Relaxed structures: C4H10N2O2

Biaxial strain was applied to C4H10N2O2 in the (100) plane. Positive strain is tensile. The atoms and the rest of the lattice relaxed, so that the only stress is the imposed one.

C4H10N2O2 (Pnma), relaxed in HSE06+D3 (VASP):
{"group": "Pnma", "cell": {"a": 9.36, "b": 9.255, "c": 7.81}, "sites": [["C", "4c", 0.0541, 0.75, 0.3905], ["C", "4c", 0.1066, 0.25, 0.089], ["C", "4c", 0.139, 0.75, 0.2264], ["C", "4c", 0.1824, 0.25, 0.2565], ["H", "4c", 0.008, 0.75, 0.886], ["H", "4c", 0.0591, 0.25, 0.6435], ["H", "8d", 0.0744, 0.6534, 0.4664], ["H", "8d", 0.1308, 0.1534, 0.0152], ["H", "8d", 0.1896, 0.0306, 0.2689], ["H", "8d", 0.2432, 0.6252, 0.9509], ["N", "8d", 0.213, 0.1263, 0.3298], ["O", "8d", 0.1707, 0.63, 0.1598]]}

C4H10N2O2 (Pnma), relaxed in rVV10 (our DFT code):
{"group": "Pnma", "cell": {"a": 9.1, "b": 9.314, "c": 7.982}, "sites": [["C", "4c", 0.0542, 0.75, 0.3899], ["C", "4c", 0.1071, 0.25, 0.0897], ["C", "4c", 0.1386, 0.75, 0.2254], ["C", "4c", 0.1819, 0.25, 0.2572], ["H", "4c", 0.0123, 0.75, 0.8904], ["H", "4c", 0.0639, 0.25, 0.6393], ["H", "8d", 0.0771, 0.6534, 0.464], ["H", "8d", 0.1342, 0.1535, 0.0178], ["H", "8d", 0.1889, 0.0298, 0.2697], ["H", "8d", 0.2441, 0.6249, 0.9512], ["N", "8d", 0.2122, 0.1258, 0.3306], ["O", "8d", 0.1702, 0.6294, 0.1585]]}

C4H10N2O2 (Pnma), relaxed in r2SCAN+D3(BJ) (our DFT code):
{"group": "Pnma", "cell": {"a": 9.163, "b": 9.249, "c": 7.88}, "sites": [["C", "4c", 0.0542, 0.75, 0.3902], ["C", "4c", 0.1067, 0.25, 0.0888], ["C", "4c", 0.1382, 0.75, 0.2251], ["C", "4c", 0.1817, 0.25, 0.2565], ["H", "4c", 0.0108, 0.75, 0.8895], ["H", "4c", 0.0621, 0.25, 0.6403], ["H", "8d", 0.0763, 0.6533, 0.4647], ["H", "8d", 0.1328, 0.1533, 0.0164], ["H", "8d", 0.1886, 0.0303, 0.2693], ["H", "8d", 0.244, 0.6256, 0.9507], ["N", "8d", 0.2122, 0.1261, 0.3301], ["O", "8d", 0.1693, 0.6298, 0.1583]]}

C4H10N2O2 (Pnma), relaxed in r2SCAN+D4 (our DFT code):
{"group": "Pnma", "cell": {"a": 9.231, "b": 9.26, "c": 7.871}, "sites": [["C", "4c", 0.0545, 0.75, 0.39], ["C", "4c", 0.1069, 0.25, 0.0887], ["C", "4c", 0.1383, 0.75, 0.225], ["C", "4c", 0.1818, 0.25, 0.2564], ["H", "4c", 0.0098, 0.75, 0.8892], ["H", "4c", 0.061, 0.25, 0.6408], ["H", "8d", 0.0762, 0.6534, 0.4647], ["H", "8d", 0.1326, 0.1534, 0.0161], ["H", "8d", 0.1886, 0.0305, 0.2693], ["H", "8d", 0.2439, 0.6258, 0.9505], ["N", "8d", 0.2122, 0.1262, 0.33], ["O", "8d", 0.1693, 0.63, 0.1583]]}

C4H10N2O2 (Pnma), -0.8% biaxial strain in the (100) plane, relaxed in HSE06+D3 (VASP):
{"group": "Pnma", "cell": {"a": 9.437, "b": 9.181, "c": 7.749}, "sites": [["C", "4c", 0.0503, 0.75, 0.3941], ["C", "4c", 0.1089, 0.25, 0.0899], ["C", "4c", 0.1331, 0.75, 0.2277], ["C", "4c", 0.1873, 0.25, 0.2566], ["H", "4c", 0.0043, 0.75, 0.8816], ["H", "4c", 0.0623, 0.25, 0.6388], ["H", "8d", 0.0711, 0.6526, 0.4703], ["H", "8d", 0.1314, 0.1527, 0.0148], ["H", "8d", 0.1924, 0.0291, 0.2696], ["H", "8d", 0.236, 0.6243, 0.9508], ["N", "8d", 0.2192, 0.1254, 0.3296], ["O", "8d", 0.164, 0.6291, 0.1601]]}

C4H10N2O2 (Pnma), -0.8% biaxial strain in the (100) plane, relaxed in rVV10 (our DFT code):
{"group": "Pnma", "cell": {"a": 9.163, "b": 9.239, "c": 7.918}, "sites": [["C", "4c", 0.0511, 0.75, 0.3945], ["C", "4c", 0.1084, 0.25, 0.0911], ["C", "4c", 0.1325, 0.75, 0.2271], ["C", "4c", 0.1866, 0.25, 0.2575], ["H", "4c", 0.0096, 0.75, 0.8849], ["H", "4c", 0.0666, 0.25, 0.633], ["H", "8d", 0.075, 0.6526, 0.4687], ["H", "8d", 0.1335, 0.1526, 0.0178], ["H", "8d", 0.1916, 0.0284, 0.2706], ["H", "8d", 0.2363, 0.624, 0.9512], ["N", "8d", 0.2186, 0.1249, 0.3305], ["O", "8d", 0.1627, 0.6285, 0.1589]]}

C4H10N2O2 (Pnma), -0.8% biaxial strain in the (100) plane, relaxed in r2SCAN+D3(BJ) (our DFT code):
{"group": "Pnma", "cell": {"a": 9.241, "b": 9.181, "c": 7.804}, "sites": [["C", "4c", 0.0505, 0.75, 0.395], ["C", "4c", 0.1085, 0.25, 0.0896], ["C", "4c", 0.1321, 0.75, 0.227], ["C", "4c", 0.1864, 0.25, 0.2566], ["H", "4c", 0.0075, 0.75, 0.8849], ["H", "4c", 0.0651, 0.25, 0.6344], ["H", "8d", 0.0732, 0.6525, 0.4698], ["H", "8d", 0.1326, 0.1525, 0.0157], ["H", "8d", 0.1912, 0.0289, 0.2702], ["H", "8d", 0.2366, 0.6248, 0.9509], ["N", "8d", 0.2183, 0.1252, 0.3299], ["O", "8d", 0.1622, 0.629, 0.1591]]}

C4H10N2O2 (Pnma), -0.8% biaxial strain in the (100) plane, relaxed in r2SCAN+D4 (our DFT code):
{"group": "Pnma", "cell": {"a": 9.305, "b": 9.189, "c": 7.803}, "sites": [["C", "4c", 0.0505, 0.75, 0.3941], ["C", "4c", 0.1087, 0.25, 0.0897], ["C", "4c", 0.1321, 0.75, 0.2265], ["C", "4c", 0.1863, 0.25, 0.2567], ["H", "4c", 0.0065, 0.75, 0.8847], ["H", "4c", 0.0643, 0.25, 0.6358], ["H", "8d", 0.0727, 0.6526, 0.4691], ["H", "8d", 0.1326, 0.1526, 0.0158], ["H", "8d", 0.1911, 0.0291, 0.2702], ["H", "8d", 0.2368, 0.6249, 0.9507], ["N", "8d", 0.2182, 0.1253, 0.3299], ["O", "8d", 0.1622, 0.6291, 0.1588]]}

C4H10N2O2 (Pnma), +0.8% biaxial strain in the (100) plane, relaxed in HSE06+D3 (VASP):
{"group": "Pnma", "cell": {"a": 9.295, "b": 9.329, "c": 7.874}, "sites": [["C", "4c", 0.0573, 0.75, 0.3866], ["C", "4c", 0.1056, 0.25, 0.088], ["C", "4c", 0.1442, 0.75, 0.2248], ["C", "4c", 0.1786, 0.25, 0.2563], ["H", "4c", 0.0103, 0.75, 0.8907], ["H", "4c", 0.0564, 0.25, 0.6484], ["H", "8d", 0.077, 0.6542, 0.4621], ["H", "8d", 0.1316, 0.1542, 0.0154], ["H", "8d", 0.1875, 0.0322, 0.2681], ["H", "8d", 0.2494, 0.626, 0.9506], ["N", "8d", 0.2079, 0.1272, 0.3298], ["O", "8d", 0.1767, 0.6308, 0.1593]]}

C4H10N2O2 (Pnma), +0.8% biaxial strain in the (100) plane, relaxed in rVV10 (our DFT code):
{"group": "Pnma", "cell": {"a": 9.041, "b": 9.388, "c": 8.045}, "sites": [["C", "4c", 0.0576, 0.75, 0.3857], ["C", "4c", 0.1058, 0.25, 0.0884], ["C", "4c", 0.1441, 0.75, 0.2234], ["C", "4c", 0.1777, 0.25, 0.2565], ["H", "4c", 0.0147, 0.75, 0.895], ["H", "4c", 0.061, 0.25, 0.6446], ["H", "8d", 0.08, 0.6542, 0.4595], ["H", "8d", 0.1347, 0.1542, 0.0178], ["H", "8d", 0.1866, 0.0314, 0.2685], ["H", "8d", 0.2492, 0.1257, 0.4505], ["N", "8d", 0.2067, 0.1267, 0.3302], ["O", "8d", 0.1766, 0.6302, 0.1576]]}

C4H10N2O2 (Pnma), +0.8% biaxial strain in the (100) plane, relaxed in r2SCAN+D3(BJ) (our DFT code):
{"group": "Pnma", "cell": {"a": 9.112, "b": 9.329, "c": 7.93}, "sites": [["C", "4c", 0.0577, 0.75, 0.387], ["C", "4c", 0.1053, 0.25, 0.0875], ["C", "4c", 0.1433, 0.75, 0.2237], ["C", "4c", 0.1783, 0.25, 0.2556], ["H", "4c", 0.0132, 0.75, 0.8933], ["H", "4c", 0.0591, 0.25, 0.6442], ["H", "8d", 0.0794, 0.6541, 0.4613], ["H", "8d", 0.1326, 0.1542, 0.016], ["H", "8d", 0.1867, 0.032, 0.2682], ["H", "8d", 0.2495, 0.6266, 0.9499], ["N", "8d", 0.2077, 0.1271, 0.3294], ["O", "8d", 0.1751, 0.6307, 0.1578]]}

C4H10N2O2 (Pnma), +0.8% biaxial strain in the (100) plane, relaxed in r2SCAN+D4 (our DFT code):
{"group": "Pnma", "cell": {"a": 9.172, "b": 9.337, "c": 7.929}, "sites": [["C", "4c", 0.0578, 0.75, 0.3867], ["C", "4c", 0.1057, 0.25, 0.0879], ["C", "4c", 0.1433, 0.75, 0.2236], ["C", "4c", 0.1785, 0.25, 0.2558], ["H", "4c", 0.012, 0.75, 0.8925], ["H", "4c", 0.0582, 0.25, 0.6447], ["H", "8d", 0.0793, 0.6542, 0.4611], ["H", "8d", 0.1327, 0.1542, 0.0163], ["H", "8d", 0.1869, 0.0322, 0.2684], ["H", "8d", 0.2492, 0.6267, 0.9499], ["N", "8d", 0.208, 0.1272, 0.3296], ["O", "8d", 0.1751, 0.6308, 0.1578]]}

C4H10N2O2 (Pnma), +1.6% biaxial strain in the (100) plane, relaxed in HSE06+D3 (VASP):
{"group": "Pnma", "cell": {"a": 9.243, "b": 9.403, "c": 7.936}, "sites": [["C", "4c", 0.0593, 0.75, 0.3839], ["C", "4c", 0.1054, 0.25, 0.0888], ["C", "4c", 0.1468, 0.75, 0.2235], ["C", "4c", 0.1776, 0.25, 0.2564], ["H", "4c", 0.0113, 0.75, 0.8911], ["H", "4c", 0.0551, 0.25, 0.6507], ["H", "8d", 0.0791, 0.6549, 0.4589], ["H", "8d", 0.132, 0.155, 0.017], ["H", "8d", 0.1872, 0.0339, 0.2681], ["H", "8d", 0.2486, 0.1267, 0.45], ["N", "8d", 0.2066, 0.1281, 0.3297], ["O", "8d", 0.1795, 0.6316, 0.1587]]}

C4H10N2O2 (Pnma), +1.6% biaxial strain in the (100) plane, relaxed in rVV10 (our DFT code):
{"group": "Pnma", "cell": {"a": 8.992, "b": 9.462, "c": 8.109}, "sites": [["C", "4c", 0.0598, 0.75, 0.3834], ["C", "4c", 0.1059, 0.25, 0.0893], ["C", "4c", 0.1472, 0.75, 0.2226], ["C", "4c", 0.1766, 0.25, 0.2568], ["H", "4c", 0.0154, 0.75, 0.8956], ["H", "4c", 0.0594, 0.25, 0.6468], ["H", "8d", 0.0822, 0.6549, 0.4566], ["H", "8d", 0.1356, 0.155, 0.0196], ["H", "8d", 0.1862, 0.033, 0.2687], ["H", "8d", 0.2468, 0.1264, 0.4501], ["N", "8d", 0.2051, 0.1276, 0.3303], ["O", "8d", 0.1799, 0.631, 0.1575]]}

C4H10N2O2 (Pnma), +1.6% biaxial strain in the (100) plane, relaxed in r2SCAN+D3(BJ) (our DFT code):
{"group": "Pnma", "cell": {"a": 9.06, "b": 9.403, "c": 7.993}, "sites": [["C", "4c", 0.0597, 0.75, 0.3843], ["C", "4c", 0.1051, 0.25, 0.0882], ["C", "4c", 0.1466, 0.75, 0.2227], ["C", "4c", 0.1768, 0.25, 0.2559], ["H", "4c", 0.0142, 0.75, 0.8942], ["H", "4c", 0.0577, 0.25, 0.6472], ["H", "8d", 0.0811, 0.6549, 0.4581], ["H", "8d", 0.1334, 0.1549, 0.0176], ["H", "8d", 0.1861, 0.0336, 0.2683], ["H", "8d", 0.2475, 0.1273, 0.4498], ["N", "8d", 0.2056, 0.128, 0.3296], ["O", "8d", 0.1789, 0.6315, 0.1577]]}

C4H10N2O2 (Pnma), +1.6% biaxial strain in the (100) plane, relaxed in r2SCAN+D4 (our DFT code):
{"group": "Pnma", "cell": {"a": 9.117, "b": 9.411, "c": 7.992}, "sites": [["C", "4c", 0.0598, 0.75, 0.3839], ["C", "4c", 0.1056, 0.25, 0.0885], ["C", "4c", 0.1465, 0.75, 0.2225], ["C", "4c", 0.1771, 0.25, 0.2561], ["H", "4c", 0.013, 0.75, 0.8936], ["H", "4c", 0.0568, 0.25, 0.6478], ["H", "8d", 0.081, 0.655, 0.4578], ["H", "8d", 0.1335, 0.155, 0.0178], ["H", "8d", 0.1863, 0.0339, 0.2685], ["H", "8d", 0.2479, 0.1274, 0.4497], ["N", "8d", 0.206, 0.1281, 0.3297], ["O", "8d", 0.1787, 0.6316, 0.1576]]}

C4H10N2O2 (Pnma), +1.6% biaxial strain in the (100) plane, other dimensions held, relaxed in HSE06+D3 (VASP):
{"group": "Pnma", "cell": {"a": 9.349, "b": 9.403, "c": 7.936}, "sites": [["C", "4c", 0.0595, 0.75, 0.3832], ["C", "4c", 0.1059, 0.25, 0.0894], ["C", "4c", 0.1468, 0.75, 0.2232], ["C", "4c", 0.1776, 0.25, 0.2569], ["H", "4c", 0.0095, 0.75, 0.8904], ["H", "4c", 0.0535, 0.25, 0.652], ["H", "8d", 0.0788, 0.655, 0.4583], ["H", "8d", 0.1322, 0.155, 0.0176], ["H", "8d", 0.1871, 0.0339, 0.2685], ["H", "8d", 0.2484, 0.1267, 0.4502], ["N", "8d", 0.2064, 0.1281, 0.3301], ["O", "8d", 0.1795, 0.6316, 0.1587]]}

C4H10N2O2 (Pnma), +1.6% biaxial strain in the (100) plane, other dimensions held, relaxed in rVV10 (our DFT code):
{"group": "Pnma", "cell": {"a": 9.102, "b": 9.462, "c": 8.109}, "sites": [["C", "4c", 0.0598, 0.75, 0.3827], ["C", "4c", 0.1063, 0.25, 0.0903], ["C", "4c", 0.1469, 0.75, 0.2224], ["C", "4c", 0.177, 0.25, 0.2575], ["H", "4c", 0.0136, 0.75, 0.8939], ["H", "4c", 0.0579, 0.25, 0.648], ["H", "8d", 0.0816, 0.655, 0.4561], ["H", "8d", 0.1354, 0.155, 0.0204], ["H", "8d", 0.1866, 0.0331, 0.2693], ["H", "8d", 0.2473, 0.1265, 0.4504], ["N", "8d", 0.2055, 0.1276, 0.3307], ["O", "8d", 0.1796, 0.631, 0.1575]]}

C4H10N2O2 (Pnma), +1.6% biaxial strain in the (100) plane, other dimensions held, relaxed in r2SCAN+D3(BJ) (our DFT code):
{"group": "Pnma", "cell": {"a": 9.172, "b": 9.403, "c": 7.993}, "sites": [["C", "4c", 0.0598, 0.75, 0.3835], ["C", "4c", 0.1058, 0.25, 0.0889], ["C", "4c", 0.1465, 0.75, 0.2223], ["C", "4c", 0.1769, 0.25, 0.2564], ["H", "4c", 0.0121, 0.75, 0.8933], ["H", "4c", 0.056, 0.25, 0.6486], ["H", "8d", 0.0808, 0.6549, 0.4574], ["H", "8d", 0.1336, 0.1549, 0.0182], ["H", "8d", 0.1862, 0.0337, 0.2687], ["H", "8d", 0.2476, 0.1274, 0.4499], ["N", "8d", 0.2056, 0.128, 0.33], ["O", "8d", 0.1787, 0.6315, 0.1576]]}

C4H10N2O2 (Pnma), +1.6% biaxial strain in the (100) plane, other dimensions held, relaxed in r2SCAN+D4 (our DFT code):
{"group": "Pnma", "cell": {"a": 9.235, "b": 9.411, "c": 7.992}, "sites": [["C", "4c", 0.0601, 0.75, 0.3829], ["C", "4c", 0.1062, 0.25, 0.089], ["C", "4c", 0.1466, 0.75, 0.2219], ["C", "4c", 0.1771, 0.25, 0.2565], ["H", "4c", 0.011, 0.75, 0.8931], ["H", "4c", 0.0549, 0.25, 0.6495], ["H", "8d", 0.0807, 0.655, 0.4569], ["H", "8d", 0.1338, 0.155, 0.0184], ["H", "8d", 0.1863, 0.0339, 0.2688], ["H", "8d", 0.2476, 0.1275, 0.4498], ["N", "8d", 0.2057, 0.1281, 0.3301], ["O", "8d", 0.1787, 0.6316, 0.1574]]}
